Relaxed structures: CaAgP

Films of CaAgP with (10-10) faces were cut to different thicknesses. Each has the bulk's composition, and bare surfaces. The in-plane lattice was held at the bulk's, and all atoms relaxed.

The (10-10) surface of CaAgP (P-62m), 6.0 Å film, relaxed in PBEsol (Quantum ESPRESSO):
9
Lattice="6.924 0 0 0 4.1449 0 0 0 17.9539" pbc="T T F"
Ca 5.122 2.072 6.534
P 6.87 0 6.965
Ag 2.412 0 7.561
Ag 5.169 0 8.977
Ca 0.584 2.072 8.977
P 3.521 2.072 8.977
Ag 2.412 0 10.393
P 6.87 0 10.989
Ca 5.122 2.072 11.42

The (10-10) surface of CaAgP (P-62m), 12.0 Å film, relaxed in PBEsol (Quantum ESPRESSO):
18
Lattice="6.924 0 0 0 4.1449 0 0 0 23.9523" pbc="T T F"
Ca 5.127 2.072 6.528
P 6.865 0 6.994
Ag 2.403 0 7.634
Ca 0.59 2.072 8.938
P 3.487 2.072 8.882
Ag 5.187 0 8.968
Ag 2.608 0 10.519
P 0.004 0 10.989
Ca 4.888 2.072 11.427
Ca 1.426 2.072 12.526
P 3.466 0 12.964
Ag 6.07 0 13.434
Ag 1.725 0 14.984
Ca 4.052 2.072 15.014
P 0.025 2.072 15.07
Ag 5.865 0 16.318
P 3.403 0 16.958
Ca 1.665 2.072 17.425

The (10-10) surface of CaAgP (P-62m), 18.0 Å film, relaxed in PBEsol (Quantum ESPRESSO):
27
Lattice="6.924 0 0 0 4.1449 0 0 0 29.9508" pbc="T T F"
Ca 5.125 2.072 6.533
P 6.862 0 6.991
Ag 2.403 0 7.636
Ca 0.59 2.072 8.935
P 3.488 2.072 8.892
Ag 5.19 0 8.974
Ag 2.611 0 10.517
P 0.005 0 10.987
Ca 4.901 2.072 11.434
Ca 1.418 2.072 12.502
P 3.463 0 12.978
Ag 6.051 0 13.461
Ag 1.737 0 14.975
Ca 4.064 2.072 14.975
P 6.919 2.072 14.975
Ag 6.051 0 16.489
P 3.463 0 16.973
Ca 1.418 2.072 17.449
Ca 4.901 2.072 18.517
P 0.005 0 18.963
Ag 2.611 0 19.434
Ag 5.19 0 20.977
Ca 0.59 2.072 21.015
P 3.488 2.072 21.059
Ag 2.403 0 22.315
P 6.862 0 22.96
Ca 5.125 2.072 23.418
